Relaxed structures: Sr8Pd5Au

In Sr8Pd5Au, one Sr atom in 16 (next to 1 Au and 2 Pd) was replaced by K, Ca or Ba. All runs used one cell of 28 atoms, in which the atoms and the lattice relaxed.

Sr8Pd5Au (I-4), relaxed in PBEsol:
{"group": "I-4", "cell": {"a": 9.292, "c": 9.248}, "sites": [["Au", "2c", 0, 0.5, 0.25], ["Pd", "2a", 0, 0, 0], ["Pd", "8g", 0.1282, 0.7511, 0.6243], ["Sr", "8g", 0.0654, 0.6858, 0.9386], ["Sr", "8g", 0.0681, 0.8205, 0.3103]]}

Sr8Pd5Au (I-4), relaxed in HSE06:
{"group": "I-4", "cell": {"a": 9.53, "c": 9.47}, "sites": [["Au", "2c", 0, 0.5, 0.25], ["Pd", "2a", 0, 0, 0], ["Pd", "8g", 0.129, 0.7514, 0.6248], ["Sr", "8g", 0.0627, 0.6881, 0.9369], ["Sr", "8g", 0.0665, 0.8186, 0.3131]]}

K substituting for Sr (next to 1 Au and 2 Pd) in Sr8Pd5Au (I-4), 1 in 16, relaxed in r2SCAN:
28
Lattice="0.0356 0.0261 -9.3899 0.0388 9.4383 -0.0263 9.4314 0.0388 -0.0358" pbc="T T T"
Sr 0.631 2.971 -8.799
Sr 8.884 6.545 -8.841
Pd 7.086 3.579 -8.287
Pd 2.404 5.972 -8.097
Sr 5.426 6.45 -7.652
Sr 4.109 3.045 -7.646
Au 4.782 9.465 -7.094
Sr 1.763 8.834 -6.557
Sr 7.74 0.665 -6.469
Pd 1.248 2.398 -5.856
Pd 8.256 7.13 -5.899
Sr 7.762 4.147 -5.328
Sr 1.847 5.383 -5.201
Pd 4.826 4.71 -4.915
Sr 4.133 1.767 -4.158
Sr 5.345 7.666 -4.129
Pd 2.372 8.443 -3.637
Pd 7.106 1.267 -3.547
Sr 8.834 7.816 -2.974
Sr 0.664 1.72 -2.918
Au 9.311 4.752 -2.374
Sr 6.308 4.17 -1.838
K 2.977 5.331 -1.771
Pd 3.548 2.224 -1.173
Pd 6.146 7.172 -1.182
Sr 3.034 8.728 -0.667
Sr 6.487 0.696 -0.605
Pd 0.074 9.425 -0.047

K substituting for Sr (next to 1 Au and 2 Pd) in Sr8Pd5Au (I-4), 1 in 16, relaxed in PBEsol:
28
Lattice="0.0274 0.0188 -9.2524 0.0315 9.2982 -0.0189 9.2918 0.0315 -0.0277" pbc="T T T"
Sr 0.632 2.933 -8.677
Sr 8.734 6.422 -8.706
Pd 6.979 3.518 -8.163
Pd 2.358 5.865 -7.963
Sr 4.033 2.999 -7.518
Sr 5.345 6.336 -7.523
Au 4.703 9.314 -6.981
Sr 1.716 8.689 -6.466
Sr 7.637 0.66 -6.388
Pd 1.225 2.358 -5.765
Pd 8.128 7.017 -5.798
Sr 7.65 4.066 -5.232
Sr 1.799 5.311 -5.1
Pd 4.746 4.636 -4.84
Sr 4.054 1.728 -4.101
Sr 5.272 7.559 -4.069
Pd 2.331 8.321 -3.578
Pd 6.994 1.241 -3.496
Sr 0.654 1.689 -2.858
Sr 8.692 7.703 -2.907
Au 9.152 4.675 -2.321
Sr 6.187 4.093 -1.816
K 2.93 5.251 -1.748
Pd 6.055 7.06 -1.154
Pd 3.484 2.173 -1.145
Sr 6.38 0.691 -0.584
Sr 2.993 8.57 -0.641
Pd 0.067 9.288 -0.041

K substituting for Sr (next to 1 Au and 2 Pd) in Sr8Pd5Au (I-4), 1 in 16, relaxed in HSE06:
28
Lattice="0.0416 0.0262 -9.48 0.0479 9.5366 -0.0263 9.5333 0.0479 -0.0418" pbc="T T T"
Sr 0.622 2.987 -8.871
Sr 9 6.633 -8.924
Pd 7.163 3.616 -8.364
Pd 2.443 6.055 -8.168
Sr 4.164 3.072 -7.733
Sr 5.491 6.525 -7.737
Au 4.846 9.565 -7.171
Sr 1.803 8.936 -6.612
Sr 7.817 0.668 -6.52
Pd 8.349 7.209 -5.96
Pd 1.269 2.424 -5.914
Sr 7.843 4.205 -5.384
Sr 1.879 5.429 -5.268
Pd 4.881 4.761 -4.983
Sr 4.195 1.795 -4.197
Sr 5.402 7.735 -4.165
Pd 2.408 8.547 -3.671
Pd 7.192 1.296 -3.581
Sr 0.673 1.746 -2.957
Sr 8.946 7.903 -3.017
Au 9.407 4.811 -2.403
Sr 6.389 4.224 -1.845
K 3.002 5.38 -1.779
Pd 3.602 2.244 -1.191
Pd 6.24 7.25 -1.199
Sr 3.069 8.838 -0.68
Sr 6.567 0.697 -0.621
Pd 0.087 9.522 -0.048

Ca substituting for Sr (next to 1 Au and 2 Pd) in Sr8Pd5Au (I-4), 1 in 16, relaxed in r2SCAN:
28
Lattice="-0.0243 -0.0244 -9.3518 -0.0236 9.4028 0.0246 9.3999 -0.0236 0.0245" pbc="T T T"
Sr 0.602 2.945 -8.783
Sr 8.779 6.418 -8.728
Pd 7.03 3.456 -8.161
Pd 2.348 5.841 -8.236
Sr 4.048 2.975 -7.591
Sr 5.293 6.363 -7.561
Au 4.684 -0.031 -7.008
Sr 7.692 0.606 -6.426
Sr 1.66 8.743 -6.395
Pd 1.187 2.316 -5.847
Pd 8.164 7.034 -5.8
Sr 7.615 4.069 -5.225
Sr 1.754 5.269 -5.215
Pd 4.671 4.686 -4.562
Sr 4.077 1.746 -4.072
Sr 5.26 7.623 -4.059
Pd 7.043 1.185 -3.498
Pd 2.306 8.075 -3.466
Sr 0.614 1.699 -2.911
Sr 8.732 7.666 -2.868
Au 0.06 4.715 -2.295
Sr 6.369 4.074 -1.726
Ca 2.989 5.319 -1.732
Pd 3.444 2.427 -1.171
Pd 5.784 7.017 -1.137
Sr 6.453 0.579 -0.569
Sr 2.908 8.767 -0.568
Pd 9.398 -0.006 0.025

Ca substituting for Sr (next to 1 Au and 2 Pd) in Sr8Pd5Au (I-4), 1 in 16, relaxed in PBEsol:
28
Lattice="-0.0236 -0.0233 -9.2166 -0.0244 9.2638 0.0235 9.2611 -0.0244 0.0238" pbc="T T T"
Sr 0.604 2.912 -8.664
Sr 8.631 6.312 -8.611
Pd 2.311 5.758 -8.124
Pd 6.926 3.407 -8.043
Sr 3.979 2.942 -7.465
Sr 5.222 6.259 -7.433
Au 4.613 -0.03 -6.906
Sr 7.589 0.603 -6.347
Sr 1.622 8.603 -6.319
Pd 1.167 2.28 -5.76
Pd 8.044 6.926 -5.713
Sr 7.514 3.994 -5.138
Sr 1.714 5.202 -5.141
Pd 4.6 4.616 -4.496
Sr 4.004 1.703 -4.024
Sr 5.198 7.523 -4.01
Pd 6.938 1.163 -3.449
Pd 2.272 7.959 -3.421
Sr 0.613 1.662 -2.857
Sr 8.59 7.563 -2.813
Au 0.063 4.646 -2.266
Sr 6.271 4.004 -1.712
Ca 2.963 5.255 -1.729
Pd 3.4 2.391 -1.152
Pd 5.697 6.914 -1.115
Sr 6.343 0.585 -0.551
Sr 2.873 8.631 -0.551
Pd 9.256 -0.008 0.024

Ca substituting for Sr (next to 1 Au and 2 Pd) in Sr8Pd5Au (I-4), 1 in 16, relaxed in HSE06:
28
Lattice="-0.0268 -0.0275 -9.4368 -0.0253 9.5004 0.0277 9.4975 -0.0253 0.027" pbc="T T T"
Sr 0.6 2.963 -8.856
Sr 8.88 6.488 -8.794
Pd 2.371 5.901 -8.303
Pd 7.102 3.485 -8.233
Sr 4.098 2.996 -7.671
Sr 5.338 6.434 -7.639
Au 4.731 -0.034 -7.07
Sr 7.764 0.606 -6.475
Sr 1.679 8.838 -6.436
Pd 1.204 2.337 -5.9
Pd 8.237 7.109 -5.851
Sr 7.684 4.121 -5.279
Sr 1.784 5.31 -5.264
Pd 4.723 4.735 -4.594
Sr 4.127 1.774 -4.1
Sr 5.301 7.696 -4.089
Pd 7.113 1.196 -3.529
Pd 2.322 8.143 -3.492
Sr 0.607 1.72 -2.947
Sr 8.823 7.735 -2.902
Au 0.062 4.763 -2.309
Sr 6.441 4.122 -1.729
Ca 3.021 5.372 -1.737
Pd 3.474 2.45 -1.18
Pd 5.84 7.088 -1.148
Sr 6.529 0.572 -0.58
Sr 2.927 8.866 -0.577
Pd 9.494 -0.008 0.026

Ba substituting for Sr (next to 1 Au and 2 Pd) in Sr8Pd5Au (I-4), 1 in 16, relaxed in r2SCAN:
28
Lattice="0.0205 0.0232 -9.4115 0.021 9.4582 -0.0234 9.4646 0.021 -0.0207" pbc="T T T"
Sr 8.879 6.536 -8.853
Sr 0.595 2.952 -8.807
Pd 7.091 3.556 -8.256
Pd 2.403 5.983 -8.239
Sr 5.405 6.471 -7.66
Sr 4.117 3.038 -7.646
Au 4.764 9.482 -7.088
Sr 7.758 0.658 -6.481
Sr 1.745 8.845 -6.513
Pd 1.243 2.372 -5.872
Pd 8.274 7.135 -5.912
Sr 7.721 4.159 -5.318
Sr 1.79 5.358 -5.332
Pd 4.764 4.745 -4.789
Sr 4.145 1.778 -4.141
Sr 5.373 7.709 -4.147
Pd 2.383 8.331 -3.574
Pd 7.119 1.231 -3.542
Sr 8.854 7.783 -2.976
Sr 0.639 1.711 -2.944
Au 9.433 4.747 -2.399
Sr 6.473 4.096 -1.796
Ba 3.043 5.38 -1.785
Pd 3.538 2.369 -1.186
Pd 6.039 7.102 -1.199
Sr 6.504 0.621 -0.6
Sr 2.985 8.894 -0.612
Pd 9.483 9.458 -0.048

Ba substituting for Sr (next to 1 Au and 2 Pd) in Sr8Pd5Au (I-4), 1 in 16, relaxed in PBEsol:
28
Lattice="0.0167 0.0185 -9.2686 0.018 9.3119 -0.0187 9.3183 0.018 -0.0169" pbc="T T T"
Sr 0.601 2.919 -8.685
Sr 8.726 6.416 -8.721
Pd 6.981 3.498 -8.132
Pd 2.362 5.876 -8.119
Sr 4.04 2.997 -7.515
Sr 5.325 6.353 -7.527
Au 4.688 9.33 -6.975
Sr 7.65 0.656 -6.397
Sr 1.701 8.698 -6.423
Pd 1.216 2.336 -5.779
Pd 8.147 7.021 -5.813
Sr 7.61 4.076 -5.225
Sr 1.749 5.289 -5.231
Pd 4.686 4.669 -4.702
Sr 4.064 1.739 -4.084
Sr 5.3 7.599 -4.089
Pd 7.005 1.208 -3.49
Pd 2.344 8.191 -3.516
Sr 0.636 1.672 -2.882
Sr 8.707 7.669 -2.909
Au 9.288 4.67 -2.353
Sr 6.352 4.024 -1.782
Ba 3.003 5.302 -1.768
Pd 3.476 2.334 -1.162
Pd 5.931 6.991 -1.173
Sr 6.394 0.623 -0.579
Sr 2.951 8.732 -0.59
Pd 0.018 9.293 -0.023

Ba substituting for Sr (next to 1 Au and 2 Pd) in Sr8Pd5Au (I-4), 1 in 16, relaxed in HSE06:
28
Lattice="0.0207 0.0247 -9.4967 0.0244 9.5564 -0.0248 9.5605 0.0244 -0.0208" pbc="T T T"
Sr 0.589 2.973 -8.879
Sr 8.983 6.618 -8.93
Pd 7.16 3.587 -8.326
Pd 2.432 6.057 -8.313
Sr 4.163 3.068 -7.728
Sr 5.456 6.548 -7.743
Au 4.815 9.585 -7.156
Sr 1.772 8.943 -6.561
Sr 7.83 0.661 -6.528
Pd 8.357 7.213 -5.969
Pd 1.263 2.395 -5.927
Sr 7.788 4.217 -5.371
Sr 1.814 5.403 -5.392
Pd 4.809 4.798 -4.838
Sr 4.201 1.81 -4.173
Sr 5.419 7.781 -4.177
Pd 7.197 1.256 -3.57
Pd 2.41 8.421 -3.604
Sr 0.644 1.738 -2.981
Sr 8.956 7.863 -3.015
Au 9.531 4.802 -2.427
Sr 6.549 4.143 -1.798
Ba 3.065 5.427 -1.79
Pd 3.573 2.394 -1.199
Pd 6.114 7.171 -1.212
Sr 6.577 0.616 -0.613
Sr 3.006 9 -0.622
Pd 9.58 9.559 -0.047
